Relaxed structures from a DFT study of Se on O's site in SnO2 (P42/mnm)

They can include metastable forms and reference structures, such as a clean host or a free molecule. Learned potentials proposed many of the starting structures, and made any amorphous part.

A periodic cell (O47SeSn24), relaxed in HSE06:
72
Lattice="9.5187 0 0 0 9.5187 0 0 0 9.6027" pbc="T T T"
Sn 4.777 0.012 0
Se 1.798 0.936 0.001
O 6.292 1.416 -0.001
O 8.074 3.292 0
O 3.319 3.411 -0.001
Sn 4.76 4.801 0
Sn 9.515 4.761 0
O 1.477 6.192 0
O 6.213 6.171 0
O 3.353 8.003 0
O 7.914 7.96 0
Sn 9.209 9.379 -0.001
O 8.528 0.884 1.633
Sn 7.124 2.389 1.614
O 5.667 3.835 1.611
O 0.939 3.869 1.611
O 3.847 5.692 1.632
O 8.59 5.679 1.603
Sn 2.362 7.133 1.608
Sn 7.09 7.082 1.635
O 0.765 8.434 1.631
O 5.67 8.56 1.604
O 4.046 1.06 1.651
Sn 2.494 2.527 1.693
Sn 4.793 0.008 3.208
O 1.49 1.446 3.196
O 6.265 1.453 3.236
O 8.074 3.316 3.192
Sn 0.009 4.771 3.208
Sn 4.782 4.778 3.223
O 1.496 6.187 3.225
O 6.232 6.195 3.232
O 3.271 8.114 3.182
O 8.026 8.067 3.201
Sn 0.011 9.505 3.197
O 3.31 3.36 3.291
O 3.856 0.929 4.801
O 8.641 0.927 4.801
Sn 2.344 2.327 4.801
Sn 7.183 2.391 4.801
O 0.901 3.808 4.801
O 5.709 3.846 4.801
O 3.886 5.742 4.801
O 8.61 5.695 4.801
Sn 2.401 7.161 4.801
Sn 7.162 7.157 4.801
O 0.912 8.578 4.801
O 5.664 8.568 4.801
O 3.31 3.36 6.312
Sn 4.793 0.007 6.394
O 1.49 1.446 6.405
O 6.262 1.455 6.367
O 8.075 3.316 6.411
Sn 0.009 4.772 6.394
Sn 4.782 4.777 6.38
O 1.494 6.188 6.378
O 6.232 6.195 6.37
O 3.272 8.113 6.419
O 8.026 8.066 6.402
Sn 0.01 9.505 6.405
Sn 2.491 2.526 7.909
O 8.527 0.883 7.969
O 4.041 1.056 7.952
Sn 7.124 2.389 7.989
O 5.668 3.836 7.992
O 0.938 3.869 7.991
O 3.847 5.692 7.97
O 8.589 5.679 8
Sn 2.362 7.133 7.994
Sn 7.089 7.081 7.967
O 0.768 8.436 7.971
O 5.67 8.56 7.999

A periodic cell (O47SeSn24, charge +6), relaxed in DD-RSH-CAM:
72
Lattice="9.5187 0 0 0 9.5187 0 0 0 9.6027" pbc="T T T"
Sn 4.769 0.141 -0.001
O 6.336 1.486 0
O 3.258 3.201 0
O 8.063 3.323 -0.001
Sn 0.031 4.745 -0.001
Sn 4.781 4.739 -0.001
O 1.548 6.188 -0.001
O 6.186 6.191 -0.001
O 8.126 7.806 -0.001
O 1.038 8.589 1.366
O 5.842 8.73 1.475
O 3.757 0.927 1.562
O 8.559 1 1.597
O 0.969 3.832 1.595
O 5.636 3.869 1.614
O 3.856 5.623 1.587
O 8.63 5.608 1.608
Sn 7.138 6.982 1.632
Sn 7.167 2.607 1.694
Sn 2.382 6.911 1.704
Sn 2.521 2.575 1.759
O 1.469 1.459 3.123
O 3.326 8.055 3.115
O 8.133 8.074 3.119
Sn 4.805 0.009 3.198
Sn 9.463 0.088 3.222
O 6.191 1.525 3.16
Sn 0.013 4.756 3.248
O 6.216 6.281 3.232
O 3.371 3.342 3.318
O 8.089 3.331 3.27
Sn 4.793 4.824 3.261
O 1.42 6.25 3.268
O 3.817 0.862 4.801
O 8.553 0.954 4.8
Sn 2.369 2.323 4.801
Sn 7.079 2.389 4.801
O 0.946 3.805 4.801
O 5.724 3.905 4.801
O 8.614 5.716 4.801
O 3.847 5.77 4.801
Sn 2.413 7.245 4.801
Sn 7.223 7.205 4.801
O 5.747 8.646 4.801
O 0.939 8.703 4.801
O 3.372 3.341 6.284
O 8.089 3.331 6.332
Sn 4.792 4.824 6.341
O 1.422 6.249 6.333
Sn 4.805 0.01 6.404
Sn 9.462 0.089 6.379
O 6.193 1.524 6.441
Sn 0.013 4.756 6.353
O 6.216 6.28 6.37
O 1.468 1.46 6.479
O 3.327 8.056 6.487
O 8.132 8.074 6.482
Sn 2.522 2.575 7.843
Sn 7.168 2.607 7.907
Sn 2.382 6.911 7.897
O 3.76 0.927 8.038
O 8.561 1.001 8.004
O 0.969 3.831 8.007
O 5.636 3.868 7.987
O 3.856 5.622 8.014
O 8.631 5.609 7.993
Sn 7.139 6.982 7.969
O 5.844 8.73 8.127
O 1.036 8.585 8.236
Sn 7.826 0.15 9.601
O 3.085 8.302 9.601
Se 1.676 9.324 9.601

A periodic cell (O47SeSn24, charge +5, net moment 1 μB), relaxed in DD-RSH-CAM:
72
Lattice="9.5187 0 0 0 9.5187 0 0 0 9.6027" pbc="T T T"
O 3.431 3.251 0.022
O 8.086 3.27 0.036
O 1.381 6.221 0.008
O 3.289 7.933 0.033
O 8.024 7.899 0.009
Sn 9.344 9.31 0.028
Sn 9.45 4.821 0.076
Sn 4.703 4.953 0.108
O 6.189 6.252 0.05
Sn 4.77 9.291 0.052
O 3.765 0.881 1.547
O 8.54 0.927 1.52
O 0.982 3.767 1.528
Sn 7.063 2.416 1.619
O 5.669 3.904 1.61
Sn 2.311 7.145 1.645
O 0.943 8.718 1.577
Sn 2.567 2.501 1.745
O 8.564 5.618 1.666
O 3.746 5.67 1.692
Sn 7.137 7.114 1.668
O 5.709 8.621 1.662
Sn 4.694 0.011 3.228
Sn 9.495 0.101 3.204
O 1.482 1.54 3.231
O 6.124 1.505 3.206
O 8.073 3.236 3.207
Sn 0.018 4.678 3.208
Sn 4.802 4.811 3.242
O 1.379 6.224 3.202
O 6.198 6.268 3.229
O 3.248 8.078 3.216
O 8.102 8.083 3.19
O 3.411 3.315 3.313
O 8.553 5.649 4.744
Sn 2.451 2.418 4.85
Sn 7.063 2.406 4.803
O 5.704 3.918 4.849
O 3.767 5.705 4.772
Sn 2.301 7.142 4.787
Sn 7.171 7.163 4.771
O 5.722 8.627 4.783
O 0.913 8.675 4.805
O 3.785 0.87 4.9
O 8.487 0.896 4.857
O 0.971 3.846 4.851
Sn 9.439 4.83 6.32
Sn 4.715 4.95 6.345
O 8.078 3.263 6.384
O 1.376 6.232 6.425
O 6.205 6.262 6.379
O 3.272 7.95 6.407
O 8.058 7.957 6.438
Sn 4.762 9.298 6.389
Sn 9.414 9.391 6.379
O 1.251 1.577 6.463
O 3.459 3.27 6.463
O 5.967 1.594 6.621
O 3.732 0.605 8.036
O 8.609 0.877 8.038
Se 1.469 2.171 8.029
Sn 4.391 2.414 8.035
Sn 7.314 2.411 8.014
O 0.807 3.71 7.967
O 5.681 3.919 8.041
O 8.563 5.572 8.007
O 3.798 5.669 8.026
Sn 7.104 7.036 8.009
Sn 2.32 7.115 8.017
O 5.721 8.527 8.02
O 0.929 8.676 8.038
O 5.974 1.592 9.442

A periodic cell (O47SeSn24, charge +3, net moment 1 μB), relaxed in DD-RSH-CAM:
72
Lattice="9.5187 0 0 0 9.5187 0 0 0 9.6027" pbc="T T T"
Sn 8.245 0.298 -0.001
O 6.447 1.323 -0.001
O 8.077 3.264 0.002
Sn 0.037 4.766 -0.001
O 1.468 6.252 0.006
O 7.988 7.914 0.002
O 3.387 7.959 0.003
Sn 4.758 9.463 -0.001
Se 1.253 0.107 0.103
O 3.861 0.932 1.568
O 0.948 3.805 1.587
O 5.619 3.861 1.576
O 3.824 5.606 1.613
O 8.597 5.628 1.595
Sn 7.098 7.032 1.63
Sn 2.455 7.07 1.623
O 5.752 8.628 1.59
Sn 2.482 2.463 1.704
Sn 7.107 2.567 1.7
O 1.127 8.732 1.669
O 8.455 1.021 1.808
O 8.117 8.043 3.147
Sn 4.799 0.01 3.208
O 1.462 1.488 3.181
O 6.16 1.556 3.211
Sn 0.035 4.787 3.218
Sn 4.772 4.788 3.24
O 6.221 6.229 3.234
O 1.464 6.263 3.192
O 3.378 8.035 3.184
Sn 9.502 0.038 3.254
O 3.351 3.313 3.255
O 8.058 3.383 3.256
O 3.823 0.889 4.799
O 8.593 0.945 4.823
Sn 2.382 2.359 4.793
Sn 7.121 2.402 4.807
O 0.954 3.847 4.795
O 5.703 3.891 4.802
O 3.832 5.708 4.788
O 8.645 5.73 4.799
Sn 2.414 7.184 4.796
Sn 7.204 7.184 4.798
O 0.958 8.648 4.793
O 5.762 8.649 4.798
O 3.366 3.334 6.311
Sn 0.018 0.016 6.382
Sn 4.796 0.009 6.392
O 1.485 1.502 6.432
O 6.162 1.551 6.402
O 8.056 3.39 6.35
Sn 0.04 4.784 6.378
Sn 4.769 4.816 6.354
O 1.479 6.239 6.387
O 6.221 6.234 6.366
O 3.384 8.032 6.404
O 8.103 8.047 6.447
O 8.489 1.043 7.815
Sn 2.523 2.504 7.868
Sn 7.11 2.568 7.907
O 1.073 8.663 7.9
O 3.848 0.937 8.038
O 0.957 3.802 8.017
O 5.611 3.86 8.014
O 3.805 5.62 7.985
O 8.605 5.629 8.004
Sn 7.107 7.038 7.967
Sn 2.419 7.103 7.971
O 5.75 8.633 8.013
O 3.244 3.228 9.599
Sn 4.718 4.788 9.594
O 6.181 6.18 9.596

A periodic cell (O47SeSn24, charge +2), relaxed in DD-RSH-CAM:
72
Lattice="9.5187 0 0 0 9.5187 0 0 0 9.6027" pbc="T T T"
Sn 4.952 0.102 0
Se 1.925 0.696 0
O 6.379 1.463 0
O 3.272 3.335 0
O 8.075 3.328 0
Sn 0.025 4.746 0
Sn 4.742 4.775 0
O 6.222 6.132 0
O 1.546 6.26 0
O 7.843 7.959 0
O 2.937 8.737 0.001
Sn 9.166 9.327 -0.001
O 8.606 0.923 1.597
O 4.079 1.074 1.637
Sn 7.159 2.43 1.623
O 0.963 3.805 1.581
O 5.632 3.833 1.609
O 8.65 5.673 1.6
O 3.837 5.752 1.59
Sn 7.088 7.039 1.638
O 5.617 8.52 1.574
Sn 2.554 2.496 1.734
Sn 2.271 7.083 1.699
O 0.733 8.407 1.654
O 1.525 1.43 3.181
O 6.292 1.433 3.205
O 8.066 3.313 3.202
Sn 0.008 4.728 3.219
Sn 4.779 4.793 3.226
O 6.239 6.184 3.23
O 3.244 8.107 3.164
O 7.996 8.071 3.183
Sn 4.803 9.514 3.208
Sn 9.507 9.507 3.207
O 3.32 3.381 3.303
O 1.483 6.141 3.269
O 3.878 0.923 4.801
O 8.645 0.94 4.801
Sn 2.359 2.324 4.801
Sn 7.146 2.375 4.801
O 0.894 3.771 4.801
O 5.699 3.846 4.801
O 8.614 5.676 4.801
O 3.892 5.761 4.801
Sn 7.177 7.149 4.801
Sn 2.399 7.168 4.801
O 0.899 8.576 4.801
O 5.655 8.553 4.801
O 3.32 3.381 6.299
O 1.483 6.141 6.334
O 1.526 1.43 6.422
O 6.292 1.433 6.397
O 8.066 3.312 6.4
Sn 0.008 4.728 6.384
Sn 4.779 4.794 6.377
O 6.239 6.184 6.372
O 3.244 8.106 6.438
O 7.996 8.071 6.419
Sn 4.803 9.514 6.394
Sn 9.507 9.507 6.395
Sn 2.555 2.497 7.868
Sn 2.271 7.083 7.904
O 0.732 8.406 7.949
O 8.606 0.923 8.005
O 4.078 1.073 7.965
Sn 7.159 2.43 7.979
O 0.963 3.805 8.022
O 5.631 3.833 7.993
O 8.65 5.673 8.002
O 3.837 5.751 8.012
Sn 7.088 7.039 7.965
O 5.617 8.52 8.029

A periodic cell (O47SeSn24, charge +1, net moment 1 μB), relaxed in DD-RSH-CAM:
72
Lattice="9.5187 0 0 0 9.5187 0 0 0 9.6027" pbc="T T T"
Se 1.599 1.162 0.001
O 6.25 1.452 0
O 8.1 3.271 0
O 3.348 3.369 0
Sn 0.005 4.766 0
Sn 4.777 4.778 0
O 1.468 6.214 0
O 6.187 6.173 0
O 7.89 7.878 0
O 3.257 8.119 0
Sn 9.193 9.245 0
Sn 4.803 9.515 0
O 8.538 0.85 1.592
O 3.929 0.99 1.618
Sn 7.138 2.382 1.609
O 5.678 3.841 1.62
O 0.975 3.872 1.605
O 8.582 5.649 1.605
O 3.845 5.678 1.62
Sn 2.371 7.128 1.61
Sn 7.072 7.052 1.646
O 0.81 8.485 1.606
O 5.671 8.566 1.603
Sn 2.566 2.584 1.75
O 1.491 1.481 3.183
O 6.236 1.46 3.212
O 8.095 3.278 3.191
Sn 0.009 4.761 3.211
Sn 4.803 4.797 3.231
O 1.475 6.206 3.216
O 6.227 6.22 3.247
O 8.051 8.049 3.181
O 3.284 8.084 3.186
Sn 0.011 9.513 3.195
Sn 4.778 9.517 3.209
O 3.364 3.361 3.334
O 3.842 0.912 4.801
O 8.623 0.911 4.801
Sn 2.34 2.322 4.801
Sn 7.163 2.378 4.801
O 0.923 3.825 4.802
O 5.744 3.871 4.801
O 3.882 5.734 4.801
O 8.602 5.678 4.801
Sn 2.39 7.15 4.801
Sn 7.188 7.179 4.801
O 0.929 8.609 4.801
O 5.69 8.595 4.801
O 3.366 3.359 6.267
O 1.492 1.481 6.419
O 6.236 1.461 6.39
O 8.096 3.277 6.412
Sn 0.008 4.762 6.391
Sn 4.804 4.797 6.371
O 1.474 6.207 6.386
O 6.228 6.219 6.355
O 8.052 8.048 6.421
O 3.285 8.084 6.417
Sn 0.012 9.513 6.407
Sn 4.779 9.517 6.394
Sn 2.568 2.585 7.853
O 8.539 0.85 8.01
O 3.93 0.988 7.984
Sn 7.139 2.382 7.994
O 5.679 3.842 7.983
O 0.975 3.872 7.998
O 8.581 5.648 7.997
O 3.845 5.678 7.982
Sn 2.371 7.128 7.992
Sn 7.072 7.052 7.957
O 0.811 8.486 7.997
O 5.672 8.566 8

A periodic cell (O47SeSn24), relaxed in DD-RSH-CAM:
72
Lattice="9.5187 0 0 0 9.5187 0 0 0 9.6027" pbc="T T T"
Sn 4.777 0.012 0
Se 1.777 0.983 0
O 6.274 1.436 0
O 8.078 3.287 0
O 3.327 3.399 0
Sn 4.766 4.791 0
Sn 9.514 4.765 0
O 1.468 6.204 0
O 6.209 6.176 0
O 7.911 7.947 0
O 3.339 8.015 0
Sn 9.208 9.359 0
O 8.517 0.867 1.632
Sn 7.125 2.386 1.613
O 5.673 3.84 1.615
O 0.945 3.885 1.613
O 3.849 5.686 1.628
O 8.586 5.673 1.604
Sn 2.365 7.132 1.607
Sn 7.086 7.079 1.639
O 0.781 8.452 1.637
O 5.674 8.562 1.602
O 4.027 1.031 1.656
Sn 2.498 2.538 1.709
Sn 4.794 0.004 3.209
O 1.482 1.46 3.204
O 6.263 1.459 3.233
O 8.079 3.308 3.192
Sn 0.008 4.773 3.21
Sn 4.786 4.782 3.222
O 1.49 6.197 3.223
O 6.231 6.201 3.235
O 3.283 8.093 3.185
O 8.029 8.054 3.2
Sn 0.008 9.502 3.2
O 3.322 3.357 3.295
O 3.86 0.926 4.801
O 8.633 0.918 4.801
Sn 2.346 2.33 4.801
Sn 7.177 2.388 4.801
O 0.909 3.824 4.801
O 5.712 3.854 4.801
O 3.882 5.73 4.801
O 8.607 5.689 4.801
Sn 2.398 7.157 4.801
Sn 7.165 7.159 4.801
O 0.915 8.584 4.801
O 5.676 8.579 4.801
O 3.322 3.357 6.308
Sn 4.794 0.004 6.393
O 1.482 1.46 6.397
O 6.261 1.46 6.37
O 8.079 3.308 6.41
Sn 0.008 4.774 6.392
Sn 4.786 4.782 6.38
O 1.49 6.198 6.38
O 6.231 6.201 6.368
O 3.283 8.092 6.417
O 8.029 8.054 6.403
Sn 0.008 9.502 6.402
O 4.024 1.029 7.947
Sn 2.497 2.538 7.893
O 8.516 0.866 7.97
Sn 7.125 2.386 7.989
O 5.674 3.841 7.988
O 0.944 3.886 7.989
O 3.849 5.686 7.974
O 8.586 5.673 7.998
Sn 2.365 7.132 7.995
Sn 7.085 7.079 7.964
O 0.783 8.453 7.966
O 5.674 8.562 8.001

A periodic cell (O47SeSn24, charge +4), relaxed in HSE06:
72
Lattice="9.5187 0 0 0 9.5187 0 0 0 9.6027" pbc="T T T"
O 1.417 6.194 0.011
O 6.266 6.212 0.026
O 8.034 7.949 0.026
O 3.312 7.97 0.016
Sn 4.828 9.333 0.046
Sn 9.358 9.379 0.001
Sn 9.448 4.79 0.058
Sn 4.747 4.967 0.126
O 3.378 3.381 0.163
O 3.749 0.895 1.535
O 8.605 0.967 1.531
O 0.934 3.727 1.546
O 0.961 8.725 1.549
Sn 7.076 2.396 1.606
O 5.681 3.9 1.619
Sn 2.324 7.158 1.629
O 8.588 5.632 1.653
O 3.806 5.736 1.703
Sn 7.159 7.116 1.662
O 5.692 8.581 1.673
Sn 2.531 2.493 1.781
Sn 4.685 0.012 3.223
Sn 9.511 0.074 3.191
O 1.481 1.509 3.243
O 6.126 1.484 3.199
O 8.063 3.239 3.206
Sn 0.007 4.681 3.211
Sn 4.81 4.802 3.242
O 1.404 6.206 3.198
O 6.242 6.234 3.22
O 3.22 8.113 3.212
O 8.118 8.082 3.184
O 3.371 3.341 3.335
O 8.528 0.907 4.815
Sn 7.074 2.38 4.811
O 0.928 3.805 4.848
O 5.722 3.917 4.84
O 8.582 5.654 4.759
O 3.829 5.771 4.762
Sn 2.315 7.148 4.796
Sn 7.185 7.148 4.763
O 5.707 8.583 4.76
O 0.922 8.662 4.807
O 3.775 0.88 4.9
Sn 2.402 2.392 4.865
O 3.404 3.394 6.325
Sn 9.442 4.789 6.349
Sn 4.758 4.962 6.328
O 8.038 3.274 6.426
O 1.412 6.198 6.425
O 6.272 6.221 6.396
O 3.291 7.984 6.417
O 8.068 7.972 6.404
Sn 4.816 9.337 6.381
Sn 9.412 9.423 6.373
O 1.233 1.543 6.505
O 6.07 1.502 6.465
O 3.842 0.646 8.028
O 8.474 0.793 8.001
Sn 7.174 2.343 8.009
Sn 3.919 2.569 8.036
O 0.807 3.739 8.017
O 5.541 3.763 8.041
O 3.823 5.65 8.028
O 8.608 5.633 8.008
Sn 2.339 7.12 8.016
Sn 7.162 7.073 8.004
O 5.739 8.504 8.013
O 0.936 8.673 8.029
Se 1.39 2.107 8.146
O 6.08 1.496 9.573
O 8.035 3.284 9.594

A periodic cell (O47SeSn24, charge +1, net moment 1 μB), relaxed in HSE06:
72
Lattice="9.5187 0 0 0 9.5187 0 0 0 9.6027" pbc="T T T"
Se 1.596 1.157 0.001
O 6.255 1.446 0
O 8.1 3.276 0
O 3.345 3.37 0
Sn 0.003 4.767 0
Sn 4.776 4.779 0
O 1.47 6.209 0
O 6.189 6.173 0
O 7.887 7.881 0
O 3.251 8.132 0
Sn 9.192 9.249 0
Sn 4.805 9.516 -0.001
O 8.541 0.861 1.594
O 3.934 0.996 1.614
Sn 7.139 2.385 1.609
O 5.676 3.837 1.619
O 0.971 3.867 1.603
O 3.843 5.681 1.621
O 8.582 5.654 1.606
Sn 2.371 7.128 1.61
Sn 7.072 7.052 1.648
O 0.81 8.479 1.604
O 5.669 8.56 1.603
Sn 2.564 2.579 1.744
O 1.489 1.47 3.175
O 6.236 1.456 3.212
O 8.097 3.28 3.191
Sn 0.008 4.761 3.211
Sn 4.803 4.795 3.232
O 1.476 6.201 3.217
O 3.28 8.094 3.184
O 8.053 8.058 3.178
Sn 0.014 9.516 3.193
Sn 4.779 9.515 3.207
O 3.361 3.36 3.34
O 6.229 6.216 3.252
O 3.842 0.913 4.8
O 8.627 0.916 4.801
Sn 2.332 2.313 4.802
Sn 7.165 2.377 4.801
O 0.922 3.818 4.802
O 5.745 3.865 4.801
O 3.881 5.742 4.801
O 8.604 5.683 4.802
Sn 2.392 7.153 4.801
Sn 7.194 7.183 4.801
O 0.928 8.605 4.801
O 5.689 8.589 4.801
O 3.362 3.36 6.263
O 6.23 6.216 6.35
O 1.49 1.469 6.428
O 6.237 1.456 6.39
O 8.098 3.28 6.412
Sn 0.009 4.761 6.392
Sn 4.803 4.796 6.371
O 1.476 6.201 6.386
O 3.281 8.093 6.418
O 8.053 8.058 6.424
Sn 0.014 9.516 6.41
Sn 4.78 9.515 6.394
Sn 2.566 2.577 7.859
O 8.542 0.861 8.009
O 3.936 0.996 7.986
Sn 7.139 2.386 7.993
O 5.676 3.837 7.984
O 0.972 3.865 8.001
O 3.843 5.681 7.981
O 8.582 5.653 7.996
Sn 2.371 7.128 7.993
Sn 7.072 7.052 7.954
O 0.809 8.478 7.999
O 5.67 8.56 7.999

A periodic cell (O47SeSn24, charge +4), relaxed in DD-RSH-CAM:
72
Lattice="9.5187 0 0 0 9.5187 0 0 0 9.6027" pbc="T T T"
O 1.415 6.198 0.009
O 6.252 6.22 0.026
O 8.027 7.934 0.025
O 3.307 7.978 0.015
Sn 4.826 9.342 0.049
Sn 9.344 9.359 0.001
Sn 9.445 4.793 0.058
Sn 4.754 4.959 0.132
O 3.402 3.37 0.178
O 8.602 0.946 1.533
O 3.759 0.904 1.551
Sn 7.084 2.393 1.608
O 0.945 3.747 1.551
O 5.691 3.908 1.627
Sn 2.329 7.158 1.629
O 0.945 8.706 1.551
O 8.582 5.629 1.651
O 3.807 5.73 1.698
Sn 7.151 7.116 1.663
O 5.689 8.584 1.668
Sn 2.537 2.501 1.789
Sn 4.693 0.013 3.225
Sn 9.514 0.069 3.192
O 1.484 1.518 3.241
O 6.136 1.486 3.202
O 8.069 3.239 3.205
Sn 0.006 4.691 3.211
Sn 4.812 4.808 3.243
O 1.407 6.214 3.201
O 6.237 6.244 3.221
O 3.229 8.106 3.212
O 8.111 8.076 3.187
O 3.376 3.345 3.337
O 8.534 0.9 4.812
Sn 7.081 2.379 4.811
O 0.929 3.817 4.847
O 5.73 3.925 4.834
O 8.575 5.652 4.761
O 3.829 5.766 4.766
Sn 7.178 7.149 4.766
Sn 2.321 7.153 4.797
O 5.701 8.585 4.767
O 0.918 8.659 4.809
O 3.777 0.881 4.894
Sn 2.402 2.398 4.857
O 3.429 3.379 6.309
Sn 9.437 4.797 6.347
Sn 4.762 4.957 6.322
O 8.035 3.273 6.428
O 1.411 6.205 6.424
O 6.258 6.23 6.398
O 3.292 7.987 6.421
O 8.061 7.967 6.404
Sn 4.816 9.346 6.382
Sn 9.405 9.417 6.371
O 6.096 1.492 6.455
O 1.223 1.552 6.497
O 3.883 0.669 8.029
O 8.481 0.79 8.002
Sn 7.174 2.332 8.011
Sn 3.883 2.581 8.038
O 0.785 3.739 8.006
O 5.519 3.739 8.041
O 3.827 5.638 8.028
O 8.597 5.629 8.009
Sn 2.341 7.119 8.016
Sn 7.151 7.073 8.003
O 5.736 8.508 8.016
O 0.919 8.662 8.028
Se 1.377 2.128 8.114
O 6.104 1.488 9.583
O 8.038 3.279 9.593

A periodic cell (O47SeSn24, charge +1, net moment 1 μB), relaxed in DD-RSH-CAM:
72
Lattice="9.5187 0 0 0 9.5187 0 0 0 9.6027" pbc="T T T"
Sn 4.835 0.009 -0.001
Se 1.726 1.01 0.001
O 6.293 1.432 0
O 8.076 3.298 0
O 3.315 3.385 0
Sn 0.009 4.76 0
Sn 4.768 4.783 0
O 1.49 6.201 0
O 6.21 6.153 0
O 7.865 7.925 0
O 3.196 8.205 0
Sn 9.18 9.28 0
O 8.562 0.882 1.596
O 3.987 1.017 1.625
Sn 7.139 2.393 1.612
O 0.956 3.846 1.603
O 5.655 3.829 1.616
O 3.856 5.709 1.613
O 8.606 5.667 1.603
Sn 2.354 7.132 1.617
Sn 7.08 7.053 1.643
O 0.773 8.454 1.623
O 5.654 8.543 1.601
Sn 2.547 2.559 1.738
O 6.261 1.446 3.214
O 1.506 1.46 3.191
O 8.076 3.302 3.193
Sn 0.009 4.76 3.212
Sn 4.795 4.797 3.228
O 1.49 6.186 3.22
O 6.243 6.196 3.239
O 3.265 8.102 3.184
O 8.024 8.064 3.188
Sn 0.005 9.51 3.199
Sn 4.785 9.517 3.208
O 3.337 3.376 3.315
O 3.863 0.929 4.801
O 8.639 0.929 4.801
Sn 2.35 2.33 4.801
Sn 7.163 2.382 4.801
O 0.908 3.809 4.801
O 5.715 3.854 4.801
O 3.891 5.748 4.801
O 8.619 5.691 4.801
Sn 2.39 7.154 4.801
Sn 7.178 7.166 4.801
O 0.909 8.588 4.801
O 5.67 8.575 4.801
O 3.336 3.377 6.287
O 6.262 1.446 6.387
O 1.507 1.459 6.413
O 8.076 3.302 6.41
Sn 0.01 4.759 6.391
Sn 4.795 4.798 6.374
O 1.49 6.186 6.383
O 6.243 6.196 6.363
O 3.265 8.102 6.418
O 8.024 8.065 6.414
Sn 0.005 9.51 6.404
Sn 4.786 9.516 6.393
Sn 2.55 2.557 7.864
O 8.563 0.882 8.006
O 3.989 1.018 7.975
Sn 7.139 2.393 7.99
O 0.957 3.844 8.001
O 5.655 3.828 7.987
O 3.857 5.709 7.989
O 8.606 5.666 8
Sn 2.354 7.132 7.985
Sn 7.081 7.052 7.96
O 0.772 8.453 7.98
O 5.654 8.543 8.002

A periodic cell (O47SeSn24, charge +6), relaxed in r2SCAN:
72
Lattice="9.5187 0 0 0 9.5187 0 0 0 9.6027" pbc="T T T"
Sn 4.773 0.121 -0.001
Sn 7.851 0.133 -0.001
O 6.33 1.494 -0.001
O 3.269 3.202 0
O 8.063 3.337 0
Sn 4.766 4.732 -0.001
Sn 0.022 4.753 -0.001
O 1.518 6.191 -0.001
O 6.169 6.194 -0.001
O 8.194 7.769 -0.001
O 0.996 8.612 1.386
O 5.857 8.715 1.482
O 3.738 0.914 1.556
O 8.617 1.039 1.578
O 0.964 3.825 1.589
O 5.62 3.854 1.615
O 3.845 5.634 1.585
O 8.622 5.605 1.616
Sn 7.128 6.977 1.631
Sn 7.175 2.612 1.692
Sn 2.362 6.933 1.69
Sn 2.522 2.573 1.763
O 1.474 1.443 3.117
O 6.195 1.507 3.144
O 3.325 8.074 3.099
O 8.135 8.072 3.105
Sn 4.807 0.003 3.196
Sn 9.474 0.076 3.21
Sn 0.022 4.755 3.249
O 6.2 6.283 3.243
O 3.378 3.345 3.328
O 8.104 3.326 3.28
Sn 4.788 4.822 3.26
O 1.4 6.272 3.272
O 3.811 0.853 4.801
O 8.553 0.944 4.8
Sn 2.367 2.314 4.801
Sn 7.082 2.372 4.801
O 0.961 3.798 4.8
O 5.734 3.894 4.801
O 8.612 5.717 4.801
O 3.835 5.78 4.801
Sn 7.234 7.202 4.801
Sn 2.423 7.261 4.801
O 5.757 8.639 4.801
O 0.956 8.703 4.801
O 3.379 3.343 6.273
O 8.106 3.325 6.321
Sn 4.788 4.821 6.341
O 1.403 6.269 6.329
Sn 4.808 0.003 6.405
Sn 9.473 0.077 6.391
Sn 0.024 4.754 6.352
O 6.2 6.283 6.359
O 1.473 1.444 6.486
O 6.199 1.505 6.458
O 3.326 8.074 6.502
O 8.134 8.073 6.497
Sn 2.523 2.572 7.84
Sn 7.176 2.612 7.91
Sn 2.363 6.931 7.91
O 3.742 0.915 8.043
O 8.621 1.04 8.025
O 0.964 3.824 8.013
O 5.62 3.853 7.986
O 3.845 5.632 8.016
O 8.623 5.605 7.985
Sn 7.129 6.977 7.97
O 5.861 8.716 8.121
O 0.995 8.607 8.213
O 3.081 8.297 9.601
Se 1.65 9.385 9.599

A periodic cell (O47SeSn24, charge +3, atomic moments summing to 0.8 μB), relaxed in r2SCAN:
72
Lattice="9.5187 0 0 0 9.5187 0 0 0 9.6027" pbc="T T T"
O 8.091 3.259 0.002
Sn 0.033 4.764 0.002
O 1.449 6.259 0.006
O 8.073 7.886 0.003
O 3.389 7.969 0
Sn 4.779 9.47 0.002
Se 1.306 0.194 0.093
O 3.865 0.93 1.566
O 0.939 3.795 1.586
O 5.603 3.856 1.568
O 3.804 5.617 1.615
O 8.587 5.621 1.598
Sn 7.103 7.028 1.626
Sn 2.438 7.083 1.619
O 5.781 8.63 1.588
O 1.117 8.741 1.649
Sn 2.466 2.446 1.695
Sn 7.101 2.571 1.692
O 8.478 1.041 1.804
O 8.131 8.038 3.137
Sn 4.804 0.006 3.208
Sn 9.497 0.037 3.249
O 1.453 1.468 3.188
O 6.148 1.552 3.203
O 3.35 3.31 3.25
Sn 0.036 4.778 3.22
Sn 4.761 4.785 3.235
O 6.213 6.223 3.237
O 1.438 6.276 3.191
O 3.382 8.041 3.178
O 8.054 3.389 3.26
O 3.817 0.878 4.802
O 8.579 0.946 4.824
Sn 2.388 2.351 4.792
Sn 7.114 2.399 4.807
O 0.962 3.835 4.797
O 5.7 3.88 4.801
O 3.814 5.711 4.786
O 8.649 5.735 4.801
Sn 2.412 7.186 4.795
Sn 7.209 7.177 4.797
O 0.964 8.643 4.793
O 5.779 8.647 4.798
O 3.367 3.333 6.308
O 8.05 3.399 6.347
Sn 0.016 0.016 6.383
Sn 4.801 0.003 6.394
O 1.479 1.482 6.437
O 6.149 1.546 6.412
Sn 0.041 4.775 6.379
Sn 4.761 4.814 6.356
O 1.463 6.243 6.389
O 6.216 6.231 6.363
O 3.388 8.036 6.412
O 8.115 8.048 6.453
O 8.52 1.073 7.812
Sn 2.522 2.499 7.875
Sn 7.104 2.575 7.914
O 1.042 8.653 7.928
O 3.844 0.931 8.044
O 0.947 3.784 8.023
O 5.593 3.854 8.018
O 3.787 5.628 7.981
O 8.599 5.623 8.004
Sn 7.115 7.035 7.969
Sn 2.407 7.106 7.975
O 5.779 8.634 8.016
Sn 8.286 0.289 9.597
O 6.44 1.325 9.6
O 3.255 3.244 9.6
Sn 4.696 4.796 9.595
O 6.178 6.181 9.594
